Relaxed structures: Pt2Si

A uniaxial stress strained Pt2Si along [0001]. Positive strain is tensile. The atoms and the rest of the lattice relaxed, so that the only stress is the imposed one.

Pt2Si (P-62m), relaxed in r2SCAN+rVV10 (VASP):
{"group": "P-62m", "cell": {"a": 6.471, "c": 3.599}, "sites": [["Pt", "3f", 0, 0.2756, 0], ["Pt", "3g", 0, 0.6176, 0.5], ["Si", "1b", 0, 0, 0.5], ["Si", "2c", "1/3", "2/3", 0]]}

Pt2Si (P-62m), +1.2% uniaxial strain along [0001], relaxed in r2SCAN (VASP):
{"group": "P-62m", "cell": {"a": 6.451, "c": 3.658}, "sites": [["Pt", "3f", 0, 0.2751, 0], ["Pt", "3g", 0, 0.618, 0.5], ["Si", "1b", 0, 0, 0.5], ["Si", "2c", "1/3", "2/3", 0]]}

Pt2Si (P-62m), +1.2% uniaxial strain along [0001], relaxed in PBE (Quantum ESPRESSO):
{"group": "P-62m", "cell": {"a": 6.495, "c": 3.662}, "sites": [["Pt", "3f", 0, 0.2755, 0], ["Pt", "3g", 0, 0.6177, 0.5], ["Si", "1b", 0, 0, 0.5], ["Si", "2c", "1/3", "2/3", 0]]}

Pt2Si (P-62m), +1.2% uniaxial strain along [0001], relaxed in r2SCAN+rVV10 (VASP):
{"group": "P-62m", "cell": {"a": 6.443, "c": 3.642}, "sites": [["Pt", "3f", 0, 0.2744, 0], ["Pt", "3g", 0, 0.617, 0.5], ["Si", "1b", 0, 0, 0.5], ["Si", "2c", "1/3", "2/3", 0]]}

Pt2Si (P-62m), +2.4% uniaxial strain along [0001], relaxed in r2SCAN (VASP):
{"group": "P-62m", "cell": {"a": 6.425, "c": 3.701}, "sites": [["Pt", "3f", 0, 0.2741, 0], ["Pt", "3g", 0, 0.6176, 0.5], ["Si", "1b", 0, 0, 0.5], ["Si", "2c", "1/3", "2/3", 0]]}

Pt2Si (P-62m), +2.4% uniaxial strain along [0001], relaxed in PBE (Quantum ESPRESSO):
{"group": "P-62m", "cell": {"a": 6.468, "c": 3.706}, "sites": [["Pt", "3f", 0, 0.2743, 0], ["Pt", "3g", 0, 0.6171, 0.5], ["Si", "1b", 0, 0, 0.5], ["Si", "2c", "1/3", "2/3", 0]]}

Pt2Si (P-62m), +2.4% uniaxial strain along [0001], relaxed in r2SCAN+rVV10 (VASP):
{"group": "P-62m", "cell": {"a": 6.417, "c": 3.685}, "sites": [["Pt", "3f", 0, 0.2734, 0], ["Pt", "3g", 0, 0.6165, 0.5], ["Si", "1b", 0, 0, 0.5], ["Si", "2c", "1/3", "2/3", 0]]}

Pt2Si (P-62m), +3.6% uniaxial strain along [0001], relaxed in r2SCAN (VASP):
{"group": "P-62m", "cell": {"a": 6.399, "c": 3.745}, "sites": [["Pt", "3f", 0, 0.2734, 0], ["Pt", "3g", 0, 0.6175, 0.5], ["Si", "1b", 0, 0, 0.5], ["Si", "2c", "1/3", "2/3", 0]]}

Pt2Si (P-62m), +3.6% uniaxial strain along [0001], relaxed in PBE (Quantum ESPRESSO):
{"group": "P-62m", "cell": {"a": 6.441, "c": 3.749}, "sites": [["Pt", "3f", 0, 0.2734, 0], ["Pt", "3g", 0, 0.6167, 0.5], ["Si", "1b", 0, 0, 0.5], ["Si", "2c", "1/3", "2/3", 0]]}

Pt2Si (P-62m), +3.6% uniaxial strain along [0001], relaxed in r2SCAN+rVV10 (VASP):
{"group": "P-62m", "cell": {"a": 6.391, "c": 3.729}, "sites": [["Pt", "3f", 0, 0.2727, 0], ["Pt", "3g", 0, 0.6163, 0.5], ["Si", "1b", 0, 0, 0.5], ["Si", "2c", "1/3", "2/3", 0]]}

Pt2Si (P-62m), +3.6% uniaxial strain along [0001], other dimensions held, relaxed in r2SCAN (VASP):
{"group": "P-62m", "cell": {"a": 6.479, "c": 3.745}, "sites": [["Pt", "3f", 0, 0.2773, 0], ["Pt", "3g", 0, 0.6219, 0.5], ["Si", "1b", 0, 0, 0.5], ["Si", "2c", "1/3", "2/3", 0]]}

Pt2Si (P-62m), +3.6% uniaxial strain along [0001], other dimensions held, relaxed in PBE (Quantum ESPRESSO):
{"group": "P-62m", "cell": {"a": 6.524, "c": 3.749}, "sites": [["Pt", "3f", 0, 0.2775, 0], ["Pt", "3g", 0, 0.6213, 0.5], ["Si", "1b", 0, 0, 0.5], ["Si", "2c", "1/3", "2/3", 0]]}

Pt2Si (P-62m), +3.6% uniaxial strain along [0001], other dimensions held, relaxed in r2SCAN+rVV10 (VASP):
{"group": "P-62m", "cell": {"a": 6.471, "c": 3.729}, "sites": [["Pt", "3f", 0, 0.2763, 0], ["Pt", "3g", 0, 0.6205, 0.5], ["Si", "1b", 0, 0, 0.5], ["Si", "2c", "1/3", "2/3", 0]]}
